Computed properties of LiScMn2O4 (Pmmm)

This crystal was derived from NaScFe2O4 (P4/mmm; itself made from SrFeO2 by substitution) by replacing Na by Li, then replacing Fe by Mn.

We optimised the atoms and lattice with plane-wave PBE in VASP, keeping the symmetry. For comparison we relaxed it with the machine-learned potential PET-OMat-S.

Computing times, on virtual CPUs of a shared server
Method | k-points | One run
PBE (VASP) | 8×5×4 | 2.9 min on 12 CPUs
HSE06 (VASP) | 4×3×2 | 36 min on 16 CPUs
PET-OMat-S | n/a | under 1 s on 1 CPU
One run is the wall time to compute the 16-atom cell from scratch, at fixed geometry with those k-points, plus any analysis of its bands, orbitals and charges, which differs between methods.

A machine-learned potential finds that this structure, once disturbed, distorts and gains at least 305 meV per atom. The density of states is a broadened average over interpolated bands, and can be 20% or more from the value at the Fermi level itself. The formation energy's elemental references include antiferromagnetic fcc Mn. Bulk LiScMn2O4 was computed with one antiparallel order, which can lower its symmetry. At its relaxed geometry under PBE, the parallel order ends about 60 meV per magnetic atom higher, and no other order was tried.

data_LiScMn2O4
_symmetry_space_group_name_H-M 'Pmmm'
_symmetry_Int_Tables_number 47
_cell_length_a 3.706
_cell_length_b 3.814
_cell_length_c 5.953
_cell_angle_alpha 90
_cell_angle_beta 90
_cell_angle_gamma 90
loop_
_atom_site_label
_atom_site_fract_x
_atom_site_fract_y
_atom_site_fract_z
O1 0 0.5 0.2365
O2 0.5 0 0.2343
Li1 0.5 0.5 0.5
Sc1 0.5 0.5 0
Mn1 0 0 0.254

At 0 K, PET-OMat-S finds it unstable, with imaginary vibration at the zone centre (down to 127i cm⁻¹).

Formation energy (eV/atom): PBE gives −2.017
Volume per atom (Å³): PBE gives 10.52, PET-OMat-S gives 11.11
Density of states within 0.4 eV of E_F (states/eV per atom): PBE gives 0.29

It has no band gap in PBE, and the states at the Fermi level are mainly Mn d.